Relaxed structures: MoP2

Films of MoP2 with (010) faces were cut to different thicknesses. Each has the bulk's composition, and bare surfaces. The in-plane lattice was held at the bulk's, and all atoms relaxed.

The (010) surface of MoP2 (Cmc21), 5.6 Å film, relaxed in PBEsol (VASP):
6
Lattice="4.9526 0 0 0 3.1258 0 0 0 17.5343" pbc="T T F"
P 1.403 0 6.495
Mo 0.081 1.563 7.839
P 3.097 0 7.893
P 0.621 0 9.641
Mo 2.557 1.563 9.695
P 3.879 0 11.039

The (010) surface of MoP2 (Cmc21), 11.2 Å film, relaxed in PBEsol (VASP):
12
Lattice="4.9526 0 0 0 3.1258 0 0 0 23.1099" pbc="T T F"
P 1.432 0 6.517
Mo 0.054 1.563 7.802
P 3.086 0 7.957
P 0.594 0 9.582
Mo 2.5 1.563 9.791
P 3.973 0 11.048
P 1.497 1.563 12.062
Mo 0.024 0 13.319
P 3.07 1.563 13.528
P 0.609 1.563 15.153
Mo 2.53 0 15.308
P 3.908 1.563 16.593

The (010) surface of MoP2 (Cmc21), 16.7 Å film, relaxed in PBEsol (VASP):
18
Lattice="4.9526 0 0 0 3.1258 0 0 0 28.6855" pbc="T T F"
P 1.428 0 6.517
Mo 0.05 1.563 7.803
P 3.083 0 7.957
P 0.59 0 9.585
Mo 2.496 1.563 9.793
P 3.964 0 11.044
P 1.512 1.563 12.075
Mo 0.019 0 13.302
P 3.078 1.563 13.566
P 0.602 1.563 15.119
Mo 2.495 0 15.383
P 3.988 1.563 16.611
P 1.488 0 17.641
Mo 0.02 1.563 18.893
P 3.066 0 19.1
P 0.606 0 20.729
Mo 2.527 1.563 20.883
P 3.904 0 22.169

The (010) surface of MoP2 (Cmc21), 22.3 Å film, relaxed in PBEsol (VASP):
24
Lattice="4.9526 0 0 0 3.1258 0 0 0 34.2611" pbc="T T F"
P 1.427 0 6.517
Mo 0.049 1.563 7.802
P 3.081 0 7.957
P 0.588 0 9.585
Mo 2.494 1.563 9.792
P 3.962 0 11.044
P 1.51 1.563 12.074
Mo 0.017 0 13.303
P 3.076 1.563 13.566
P 0.599 1.563 15.123
Mo 2.493 0 15.383
P 3.98 1.563 16.608
P 1.504 0 17.653
Mo 0.017 1.563 18.878
P 3.075 0 19.139
P 0.6 0 20.695
Mo 2.494 1.563 20.959
P 3.986 0 22.187
P 1.486 1.563 23.217
Mo 0.018 0 24.469
P 3.064 1.563 24.676
P 0.605 1.563 26.304
Mo 2.525 0 26.459
P 3.903 1.563 27.744
